Relaxed structures: Co5CuTi6

Biaxial strain was applied to Co5CuTi6 in the (100) plane. Positive strain is tensile. Indices refer to the conventional cell of the ordered crystal (Cmmm). On the cubic axes of the simpler crystal in which Co and Cu aren't told apart, (100) is of the type {110}. The atoms and the rest of the lattice relaxed, so that the only stress is the imposed one.

Co5CuTi6 (Cmmm), spin-polarized, relaxed in r2SCAN (doubtful):
{"group": "Cmmm", "cell": {"a": 4.252, "b": 12.764, "c": 5.981}, "sites": [["Co", "2a", 0, 0, 0], ["Co", "4i", 0, 0.3333, 0], ["Co", "4j", 0, 0.3338, 0.5], ["Cu", "2d", 0, 0, 0.5], ["Ti", "4l", 0, 0.5, 0.2475], ["Ti", "8n", 0, 0.1678, 0.2492]]}

Co5CuTi6 (Cmmm), -2% biaxial strain in the (100) plane, spin-polarized, relaxed in PBEsol:
{"group": "Cmmm", "cell": {"a": 4.262, "b": 12.256, "c": 5.82}, "sites": [["Co", "2a", 0, 0, 0], ["Co", "4i", 0, 0.3333, 0], ["Co", "4j", 0, 0.3327, 0.5], ["Cu", "2d", 0, 0, 0.5], ["Ti", "4l", 0, 0.5, 0.2477], ["Ti", "8n", 0, 0.1687, 0.2479]]}

Co5CuTi6 (Cmmm), -2% biaxial strain in the (100) plane, spin-polarized, relaxed in r2SCAN (doubtful):
{"group": "Cmmm", "cell": {"a": 4.314, "b": 12.504, "c": 5.864}, "sites": [["Co", "2a", 0, 0, 0], ["Co", "4i", 0, 0.3333, 0], ["Co", "4j", 0, 0.3336, 0.5], ["Cu", "2d", 0, 0, 0.5], ["Ti", "4l", 0, 0.5, 0.2485], ["Ti", "8n", 0, 0.1681, 0.249]]}

Co5CuTi6 (Cmmm), -1% biaxial strain in the (100) plane, spin-polarized, relaxed in PBEsol:
{"group": "Cmmm", "cell": {"a": 4.214, "b": 12.381, "c": 5.879}, "sites": [["Co", "2a", 0, 0, 0], ["Co", "4i", 0, 0.3329, 0], ["Co", "4j", 0, 0.333, 0.5], ["Cu", "2d", 0, 0, 0.5], ["Ti", "4l", 0, 0.5, 0.2473], ["Ti", "8n", 0, 0.1684, 0.2487]]}

Co5CuTi6 (Cmmm), -1% biaxial strain in the (100) plane, spin-polarized, relaxed in r2SCAN (doubtful):
{"group": "Cmmm", "cell": {"a": 4.283, "b": 12.631, "c": 5.924}, "sites": [["Co", "2a", 0, 0, 0], ["Co", "4i", 0, 0.3333, 0], ["Co", "4j", 0, 0.3337, 0.5], ["Cu", "2d", 0, 0, 0.5], ["Ti", "4l", 0, 0.5, 0.248], ["Ti", "8n", 0, 0.168, 0.2491]]}

Co5CuTi6 (Cmmm), +1% biaxial strain in the (100) plane, spin-polarized, relaxed in PBEsol:
{"group": "Cmmm", "cell": {"a": 4.12, "b": 12.631, "c": 5.998}, "sites": [["Co", "2a", 0, 0, 0], ["Co", "4i", 0, 0.3324, 0], ["Co", "4j", 0, 0.3329, 0.5], ["Cu", "2d", 0, 0, 0.5], ["Ti", "4l", 0, 0.5, 0.2457], ["Ti", "8n", 0, 0.168, 0.2493]]}

Co5CuTi6 (Cmmm), +1% biaxial strain in the (100) plane, spin-polarized, relaxed in r2SCAN (doubtful):
{"group": "Cmmm", "cell": {"a": 4.221, "b": 12.887, "c": 6.044}, "sites": [["Co", "2a", 0, 0, 0], ["Co", "4i", 0, 0.3334, 0], ["Co", "4j", 0, 0.3339, 0.5], ["Cu", "2d", 0, 0, 0.5], ["Ti", "4l", 0, 0.5, 0.2468], ["Ti", "8n", 0, 0.1677, 0.2492]]}

Co5CuTi6 (Cmmm), +2% biaxial strain in the (100) plane, spin-polarized, relaxed in PBEsol:
{"group": "Cmmm", "cell": {"a": 4.075, "b": 12.757, "c": 6.057}, "sites": [["Co", "2a", 0, 0, 0], ["Co", "4i", 0, 0.3322, 0], ["Co", "4j", 0, 0.3326, 0.5], ["Cu", "2d", 0, 0, 0.5], ["Ti", "4l", 0, 0.5, 0.2447], ["Ti", "8n", 0, 0.1678, 0.2496]]}

Co5CuTi6 (Cmmm), +2% biaxial strain in the (100) plane, spin-polarized, relaxed in r2SCAN (doubtful):
{"group": "Cmmm", "cell": {"a": 4.189, "b": 13.014, "c": 6.104}, "sites": [["Co", "2a", 0, 0, 0], ["Co", "4i", 0, 0.3335, 0], ["Co", "4j", 0, 0.3341, 0.5], ["Cu", "2d", 0, 0, 0.5], ["Ti", "4l", 0, 0.5, 0.246], ["Ti", "8n", 0, 0.1677, 0.2493]]}

Co5CuTi6 (Cmmm), +2% biaxial strain in the (100) plane, other dimensions held, spin-polarized, relaxed in PBEsol:
{"group": "Cmmm", "cell": {"a": 4.166, "b": 12.757, "c": 6.057}, "sites": [["Co", "2a", 0, 0, 0], ["Co", "4i", 0, 0.3322, 0], ["Co", "4j", 0, 0.3328, 0.5], ["Cu", "2d", 0, 0, 0.5], ["Ti", "4l", 0, 0.5, 0.2456], ["Ti", "8n", 0, 0.1681, 0.2493]]}

Co5CuTi6 (Cmmm), +2% biaxial strain in the (100) plane, other dimensions held, spin-polarized, relaxed in r2SCAN:
{"group": "Cmmm", "cell": {"a": 4.251, "b": 13.014, "c": 6.104}, "sites": [["Co", "2a", 0, 0, 0], ["Co", "4i", 0, 0.3335, 0], ["Co", "4j", 0, 0.3341, 0.5], ["Cu", "2d", 0, 0, 0.5], ["Ti", "4l", 0, 0.5, 0.2465], ["Ti", "8n", 0, 0.1678, 0.2492]]}
